Relaxed structures: GaSb

The outermost plane of Sb on both faces of a (110) film of GaSb was replaced by N or P. The film has 8 atoms in its cell. They relaxed, at the in-plane lattice that an earlier step gave it.

A (110) film of GaSb, about 9 Å thick, relaxed in PBE (VASP):
8
Lattice="6.2106 0 0 0 4.3915 0 0 0 19.5943" pbc="T T F"
Sb 4.695 0 6.201
Ga 3.411 2.196 7.031
Ga 6.03 0 8.559
Sb 1.391 2.196 8.774
Sb 4.497 0 10.82
Ga 2.924 2.196 11.035
Ga 0.305 0 12.563
Sb 1.589 2.196 13.394

A (110) film of GaSb, about 9 Å thick, with N for the outermost Sb, relaxed in PBE (VASP):
8
Lattice="6.2106 0 0 0 4.3915 0 0 0 20.1698" pbc="T T F"
N 4.361 0 7.637
Ga 3.843 2.196 7.567
Ga 5.9 0 8.776
Sb 1.422 2.196 8.924
Sb 4.528 0 11.246
Ga 2.795 2.196 11.394
N 1.256 2.196 12.533
Ga 0.737 0 12.603

A (110) film of GaSb, about 9 Å thick, with P for the outermost Sb, relaxed in PBE (VASP):
8
Lattice="6.2106 0 0 0 4.3915 0 0 0 20.1698" pbc="T T F"
P 4.629 0 6.906
Ga 3.556 2.196 7.44
Ga 5.978 0 8.869
Sb 1.364 2.196 8.99
Sb 4.469 0 11.18
Ga 2.873 2.196 11.301
Ga 0.45 0 12.73
P 1.523 2.196 13.264
